Relaxed structures: Mg2Pt3Ga2

In Mg2Pt3Ga2, one Ga atom in 14 was replaced by Al or In. All runs used one cell of 49 atoms, in which the atoms and the lattice relaxed.

Mg2Pt3Ga2 (R-3m), relaxed in r2SCAN+D3(BJ):
{"group": "R-3m", "cell": {"a": 4.305, "c": 21.069}, "sites": [["Ga", "6c", 0, 0, 0.3877], ["Mg", "6c", 0, 0, 0.1304], ["Pt", "3a", 0, 0, 0], ["Pt", "6c", 0, 0, 0.2596]]}

Mg2Pt3Ga2 (R-3m), relaxed in HSE06:
{"group": "R-3m", "cell": {"a": 4.329, "c": 21.249}, "sites": [["Ga", "6c", 0, 0, 0.3872], ["Mg", "6c", 0, 0, 0.1304], ["Pt", "3a", 0, 0, 0], ["Pt", "6c", 0, 0, 0.2606]]}

Mg2Pt3Ga2 (R-3m), relaxed in HISS:
{"group": "R-3m", "cell": {"a": 4.314, "c": 21.195}, "sites": [["Ga", "6c", 0, 0, 0.3874], ["Mg", "6c", 0, 0, 0.1303], ["Pt", "3a", 0, 0, 0], ["Pt", "6c", 0, 0, 0.2613]]}

Al substituting for Ga in Mg2Pt3Ga2 (R-3m), 1 in 14, relaxed in r2SCAN:
{"group": "R3", "cell": {"a": 11.439, "c": 21.264}, "sites": [["Al", "3a", 0, 0, 0.9026], ["Ga", "3a", 0, 0, 0.6723], ["Ga", "9b", 0.0481, 0.2381, 0.3395], ["Ga", "9b", 0.0481, 0.2384, 0.5652], ["Ga", "9b", 0.1427, 0.7144, 0.8987], ["Ga", "9b", 0.1432, 0.7141, 0.6723], ["Mg", "3a", 0, 0, 0.1562], ["Mg", "3a", 0, 0, 0.4157], ["Mg", "9b", 0.0473, 0.2381, 0.0826], ["Mg", "9b", 0.0473, 0.2373, 0.8222], ["Mg", "9b", 0.1428, 0.714, 0.4156], ["Mg", "9b", 0.143, 0.7145, 0.1555], ["Pt", "3a", 0, 0, 0.0273], ["Pt", "3a", 0, 0, 0.2857], ["Pt", "3a", 0, 0, 0.5451], ["Pt", "9b", 0.0471, 0.2361, 0.952], ["Pt", "9b", 0.0476, 0.2384, 0.2123], ["Pt", "9b", 0.0476, 0.2384, 0.6924], ["Pt", "9b", 0.1427, 0.714, 0.2857], ["Pt", "9b", 0.1431, 0.7149, 0.0259], ["Pt", "9b", 0.1436, 0.7139, 0.545]]}

Al substituting for Ga in Mg2Pt3Ga2 (R-3m), 1 in 14, relaxed in PBEsol:
{"group": "R3", "cell": {"a": 11.413, "c": 21.187}, "sites": [["Al", "3a", 0, 0, 0.8123], ["Ga", "3a", 0, 0, 0.0416], ["Ga", "9b", 0.0475, 0.8098, 0.7083], ["Ga", "9b", 0.0478, 0.8094, 0.4826], ["Ga", "9b", 0.143, 0.4283, 0.8161], ["Ga", "9b", 0.1433, 0.4286, 0.0411], ["Mg", "3a", 0, 0, 0.2982], ["Mg", "3a", 0, 0, 0.5585], ["Mg", "9b", 0.0473, 0.8096, 0.9649], ["Mg", "9b", 0.0479, 0.8097, 0.2258], ["Mg", "9b", 0.1426, 0.4286, 0.298], ["Mg", "9b", 0.1432, 0.4292, 0.5591], ["Pt", "3a", 0, 0, 0.1683], ["Pt", "3a", 0, 0, 0.4285], ["Pt", "3a", 0, 0, 0.6879], ["Pt", "9b", 0.0473, 0.8102, 0.8351], ["Pt", "9b", 0.0474, 0.8094, 0.0953], ["Pt", "9b", 0.0482, 0.8097, 0.3559], ["Pt", "9b", 0.1426, 0.4283, 0.1678], ["Pt", "9b", 0.1426, 0.4283, 0.6894], ["Pt", "9b", 0.1442, 0.4304, 0.4289]]}

Al substituting for Ga in Mg2Pt3Ga2 (R-3m), 1 in 14, relaxed in r2SCAN+D3(BJ):
{"group": "R3", "cell": {"a": 11.384, "c": 21.088}, "sites": [["Al", "3a", 0, 0, 0.1876], ["Ga", "3a", 0, 0, 0.9587], ["Ga", "9b", 0.048, 0.2381, 0.626], ["Ga", "9b", 0.0481, 0.2384, 0.8502], ["Ga", "9b", 0.1427, 0.7145, 0.1837], ["Ga", "9b", 0.1432, 0.7141, 0.9588], ["Mg", "3a", 0, 0, 0.4416], ["Mg", "3a", 0, 0, 0.7017], ["Mg", "9b", 0.0473, 0.2381, 0.3686], ["Mg", "9b", 0.0473, 0.2373, 0.1076], ["Mg", "9b", 0.1429, 0.714, 0.7017], ["Mg", "9b", 0.1429, 0.7145, 0.4409], ["Pt", "3a", 0, 0, 0.3131], ["Pt", "3a", 0, 0, 0.5715], ["Pt", "3a", 0, 0, 0.8307], ["Pt", "9b", 0.0471, 0.2362, 0.2378], ["Pt", "9b", 0.0476, 0.2384, 0.4979], ["Pt", "9b", 0.0476, 0.2384, 0.9782], ["Pt", "9b", 0.1427, 0.714, 0.5713], ["Pt", "9b", 0.143, 0.7149, 0.3117], ["Pt", "9b", 0.1437, 0.7139, 0.8306]]}

Al substituting for Ga in Mg2Pt3Ga2 (R-3m), 1 in 14, relaxed in HSE06:
{"group": "R3", "cell": {"a": 11.446, "c": 21.265}, "sites": [["Al", "3a", 0, 0, 0.1878], ["Ga", "3a", 0, 0, 0.9583], ["Ga", "9b", 0.048, 0.2381, 0.6255], ["Ga", "9b", 0.0481, 0.2384, 0.8507], ["Ga", "9b", 0.1427, 0.7145, 0.1842], ["Ga", "9b", 0.1431, 0.7141, 0.9583], ["Mg", "3a", 0, 0, 0.4415], ["Mg", "3a", 0, 0, 0.7018], ["Mg", "9b", 0.0473, 0.2373, 0.1076], ["Mg", "9b", 0.0473, 0.2381, 0.3686], ["Mg", "9b", 0.1429, 0.714, 0.7017], ["Mg", "9b", 0.143, 0.7145, 0.4409], ["Pt", "3a", 0, 0, 0.3118], ["Pt", "3a", 0, 0, 0.5714], ["Pt", "3a", 0, 0, 0.8318], ["Pt", "9b", 0.0471, 0.2362, 0.2377], ["Pt", "9b", 0.0476, 0.2383, 0.499], ["Pt", "9b", 0.0477, 0.2384, 0.9772], ["Pt", "9b", 0.1427, 0.7141, 0.5714], ["Pt", "9b", 0.143, 0.7148, 0.3106], ["Pt", "9b", 0.1439, 0.7139, 0.8317]]}

In substituting for Ga in Mg2Pt3Ga2 (R-3m), 1 in 14, relaxed in r2SCAN:
{"group": "R3", "cell": {"a": 11.493, "c": 21.26}, "sites": [["Ga", "3a", 0, 0, 0.6732], ["Ga", "9b", 0.0457, 0.2362, 0.5662], ["Ga", "9b", 0.0482, 0.2383, 0.3399], ["Ga", "9b", 0.1435, 0.7145, 0.6717], ["Ga", "9b", 0.1445, 0.7139, 0.8989], ["In", "3a", 0, 0, 0.8946], ["Mg", "3a", 0, 0, 0.1559], ["Mg", "3a", 0, 0, 0.4153], ["Mg", "9b", 0.0482, 0.2437, 0.8221], ["Mg", "9b", 0.0486, 0.2371, 0.0821], ["Mg", "9b", 0.1418, 0.7136, 0.4161], ["Mg", "9b", 0.1457, 0.7163, 0.1553], ["Pt", "3a", 0, 0, 0.0274], ["Pt", "3a", 0, 0, 0.2857], ["Pt", "3a", 0, 0, 0.5455], ["Pt", "9b", 0.0478, 0.2382, 0.6933], ["Pt", "9b", 0.0483, 0.2421, 0.9527], ["Pt", "9b", 0.0484, 0.2381, 0.2122], ["Pt", "9b", 0.1345, 0.7163, 0.5446], ["Pt", "9b", 0.143, 0.7143, 0.0258], ["Pt", "9b", 0.1447, 0.7155, 0.2865]]}

In substituting for Ga in Mg2Pt3Ga2 (R-3m), 1 in 14, relaxed in PBEsol:
{"group": "R3", "cell": {"a": 11.465, "c": 21.177}, "sites": [["Ga", "3a", 0, 0, 0.0407], ["Ga", "9b", 0.0473, 0.8112, 0.4823], ["Ga", "9b", 0.0478, 0.8101, 0.7089], ["Ga", "9b", 0.1428, 0.4305, 0.815], ["Ga", "9b", 0.143, 0.4284, 0.0407], ["In", "3a", 0, 0, 0.8209], ["Mg", "3a", 0, 0, 0.2985], ["Mg", "3a", 0, 0, 0.5588], ["Mg", "9b", 0.0469, 0.8086, 0.9644], ["Mg", "9b", 0.0496, 0.8124, 0.226], ["Mg", "9b", 0.1378, 0.4229, 0.5593], ["Mg", "9b", 0.145, 0.4297, 0.2985], ["Pt", "3a", 0, 0, 0.1679], ["Pt", "3a", 0, 0, 0.4285], ["Pt", "3a", 0, 0, 0.688], ["Pt", "9b", 0.0475, 0.8096, 0.356], ["Pt", "9b", 0.0489, 0.8114, 0.0944], ["Pt", "9b", 0.0497, 0.8012, 0.8354], ["Pt", "9b", 0.14, 0.425, 0.4283], ["Pt", "9b", 0.143, 0.4285, 0.6885], ["Pt", "9b", 0.1436, 0.4286, 0.1679]]}

In substituting for Ga in Mg2Pt3Ga2 (R-3m), 1 in 14, relaxed in r2SCAN+D3(BJ):
{"group": "R3", "cell": {"a": 11.437, "c": 21.086}, "sites": [["Ga", "3a", 0, 0, 0.9596], ["Ga", "9b", 0.0457, 0.2362, 0.8513], ["Ga", "9b", 0.0481, 0.2383, 0.6264], ["Ga", "9b", 0.1434, 0.7145, 0.9581], ["Ga", "9b", 0.1446, 0.714, 0.184], ["In", "3a", 0, 0, 0.1793], ["Mg", "3a", 0, 0, 0.4413], ["Mg", "3a", 0, 0, 0.7014], ["Mg", "9b", 0.0482, 0.2437, 0.1075], ["Mg", "9b", 0.0486, 0.237, 0.3681], ["Mg", "9b", 0.1418, 0.7136, 0.7021], ["Mg", "9b", 0.1457, 0.7162, 0.4407], ["Pt", "3a", 0, 0, 0.3131], ["Pt", "3a", 0, 0, 0.5714], ["Pt", "3a", 0, 0, 0.8311], ["Pt", "9b", 0.0478, 0.2382, 0.9791], ["Pt", "9b", 0.0483, 0.2418, 0.2383], ["Pt", "9b", 0.0484, 0.2381, 0.4978], ["Pt", "9b", 0.1346, 0.7163, 0.8303], ["Pt", "9b", 0.143, 0.7143, 0.3116], ["Pt", "9b", 0.1448, 0.7155, 0.5722]]}

In substituting for Ga in Mg2Pt3Ga2 (R-3m), 1 in 14, relaxed in HSE06:
{"group": "R3", "cell": {"a": 11.5, "c": 21.26}, "sites": [["Ga", "3a", 0, 0, 0.0408], ["Ga", "9b", 0.0472, 0.8112, 0.4822], ["Ga", "9b", 0.0479, 0.8101, 0.709], ["Ga", "9b", 0.1429, 0.4305, 0.8149], ["Ga", "9b", 0.143, 0.4284, 0.0408], ["In", "3a", 0, 0, 0.8208], ["Mg", "3a", 0, 0, 0.2985], ["Mg", "3a", 0, 0, 0.5588], ["Mg", "9b", 0.0468, 0.8086, 0.9644], ["Mg", "9b", 0.0494, 0.8121, 0.2259], ["Mg", "9b", 0.1374, 0.4225, 0.5593], ["Mg", "9b", 0.1452, 0.4297, 0.2986], ["Pt", "3a", 0, 0, 0.1678], ["Pt", "3a", 0, 0, 0.4286], ["Pt", "3a", 0, 0, 0.6881], ["Pt", "9b", 0.0475, 0.8096, 0.356], ["Pt", "9b", 0.0488, 0.8114, 0.0944], ["Pt", "9b", 0.0496, 0.8013, 0.8353], ["Pt", "9b", 0.1401, 0.4251, 0.4284], ["Pt", "9b", 0.1429, 0.4285, 0.6886], ["Pt", "9b", 0.1436, 0.4286, 0.1678]]}

In substituting for Ga in Mg2Pt3Ga2 (R-3m), 1 in 14, relaxed in HISS:
{"group": "R3", "cell": {"a": 11.46, "c": 21.208}, "sites": [["Ga", "3a", 0, 0, 0.4692], ["Ga", "9b", 0.0472, 0.8112, 0.9109], ["Ga", "9b", 0.0479, 0.8101, 0.1374], ["Ga", "9b", 0.1429, 0.4304, 0.2436], ["Ga", "9b", 0.143, 0.4284, 0.4692], ["In", "3a", 0, 0, 0.2495], ["Mg", "3a", 0, 0, 0.7273], ["Mg", "3a", 0, 0, 0.9872], ["Mg", "9b", 0.0468, 0.8086, 0.3931], ["Mg", "9b", 0.0494, 0.8121, 0.6543], ["Mg", "9b", 0.1373, 0.4223, 0.9878], ["Mg", "9b", 0.1452, 0.4297, 0.7273], ["Pt", "3a", 0, 0, 0.1173], ["Pt", "3a", 0, 0, 0.5957], ["Pt", "3a", 0, 0, 0.8571], ["Pt", "9b", 0.0475, 0.8096, 0.7852], ["Pt", "9b", 0.0488, 0.8114, 0.5229], ["Pt", "9b", 0.0496, 0.8013, 0.2632], ["Pt", "9b", 0.1402, 0.4253, 0.857], ["Pt", "9b", 0.1429, 0.4284, 0.1178], ["Pt", "9b", 0.1436, 0.4286, 0.5957]]}
